Crystal record: Mo3TaSe4Te4 (Pm)

Mo3TaSe4Te4 was built from Mo3VSe4Te4 (Pm; itself made from MoTe2 by substitution) by replacing V by Ta.

How was it computed?
VASP relaxed the cell in r2SCAN+rVV10, with PBE PAW potentials (Se, Mo_sv, Te, Ta_pv), a 500 eV cutoff, Gaussian smearing of 0.1 eV. That geometry also served for the hybrid HSE06 (VASP). A copy was also relaxed with rev-vdW-DF2 (VASP).

Computing times, on virtual CPUs of a shared Intel Xeon server
Method | k-points | One run
r2SCAN+rVV10 (VASP) | 6×10×3 | 3.5 min on 16 CPUs
rev-vdW-DF2 (VASP) | 6×10×3 | 2.8 min on 16 CPUs
rMS-RPBEl (VASP) | 6×10×3 | 5.1 min on 6 CPUs
HSE06 (VASP) | 6×10×4 | 92 min on 16 CPUs
One run is the wall time to compute the 12-atom cell from scratch, at fixed geometry with those k-points, plus any analysis of its bands, orbitals and charges, which differs between methods. HSE06 (VASP) takes its exact exchange from every second k-point along each axis.

HSE06 tends to make a metal's bands too wide and its moments too large, so a GGA is often nearer to measurement. The density of states is a broadened average over interpolated bands, and can be 20% or more from the value at the Fermi level itself. The k-mesh alone can make changes of about 3% in the density of states, so its trend here is hardly resolved.

Where are the atoms?
data_Mo3TaSe4Te4
_symmetry_space_group_name_H-M 'Pm'
_symmetry_Int_Tables_number 6
_cell_length_a 5.996
_cell_length_b 3.462
_cell_length_c 13.778
_cell_angle_alpha 90
_cell_angle_beta 91.9
_cell_angle_gamma 90
loop_
_atom_site_label
_atom_site_fract_x
_atom_site_fract_y
_atom_site_fract_z
Ta1 0.1658 0.5 0.2485
Se1 0.8372 0.5 0.3641
Se2 0.6631 0 0.6325
Se3 0.323 0 0.1319
Se4 0.6786 0 0.8697
Mo1 0.8253 0.5 0.7517
Mo2 0.6624 0 0.2486
Mo3 0.3471 0 0.7506
Te1 0.1564 0.5 0.6204
Te2 0.8152 0.5 0.1124
Te3 0.1796 0.5 0.882
Te4 0.3464 0 0.3876

What does the calculation predict?
Property | Method and value
Formation energy (eV/atom) | r2SCAN+rVV10 gives −0.540, rev-vdW-DF2 gives −0.476
Volume per atom (Å³) | r2SCAN+rVV10 gives 23.82, rev-vdW-DF2 gives 23.41
Density of states within 0.4 eV of E_F (states/eV per atom) | r2SCAN+rVV10 gives 0.36, HSE06 gives 0.29, rev-vdW-DF2 gives 0.40

It has no band gap in r2SCAN+rVV10, and the states at the Fermi level are mainly Mo d and Ta d. It has none in HSE06 either.